Trigonal Mg2Au2AsSb from first principles

This crystal was modelled from Ca2Au2AsSb (P3m1) by replacing Ca by Mg.

Method
Structure relaxed by PBEsol in the program Quantum ESPRESSO. Also run on that structure: the hybrid HSE06 (VASP). Relaxed separately: the machine-learned potential MACE-MPA-0.

Computing times, on virtual CPUs of a shared AMD EPYC server
Method | k-points | One run
PBEsol (Quantum ESPRESSO) | 10×10×5 | 95 s on 8 CPUs
r2SCAN (GPAW) | 10×10×5 | not given
TM (VASP) | 10×10×5 | not given
HSE06 (VASP) | 10×10×6 | not given
MACE-MPA-0 | n/a | under 1 s on 1 CPU
One run is the wall time to compute the 6-atom cell from scratch, at fixed geometry with those k-points, plus any analysis of its bands, orbitals and charges, which differs between methods. HSE06 (VASP) takes its exact exchange from every second k-point along each axis.

A machine-learned potential finds that this structure, once disturbed, distorts and gains at least 25 meV per atom. HSE06 tends to make a metal's bands too wide and its moments too large, so a GGA is often nearer to measurement. The density of states is a broadened average over interpolated bands, and can be 20% or more from the value at the Fermi level itself.

Structure
data_Mg2Au2AsSb
_symmetry_space_group_name_H-M 'P3m1'
_symmetry_Int_Tables_number 156
_cell_length_a 4.386
_cell_length_b 4.386
_cell_length_c 7.444
_cell_angle_alpha 90
_cell_angle_beta 90
_cell_angle_gamma 120
loop_
_atom_site_label
_atom_site_fract_x
_atom_site_fract_y
_atom_site_fract_z
Mg1 0 0 0.027
Mg2 0 0 0.4953
As1 0.6667 0.3333 0.2937
Sb1 0.3333 0.6667 0.7939
Au1 0.3333 0.6667 0.1694
Au2 0.6667 0.3333 0.6462

Stability
At 0 K, MACE-MPA-0 finds almost no stiffness against one strain.

Properties
Method | Formation energy (eV/atom) | Volume per atom (Å³) | Density of states at E_F (states/eV per atom)
PBEsol | −0.336 | 20.67 | 0.22
HSE06 | n/a | n/a | 0.15
MACE-MPA-0 | −0.323 | 21.73 | n/a

It has no band gap in PBEsol. It has none in HSE06 either.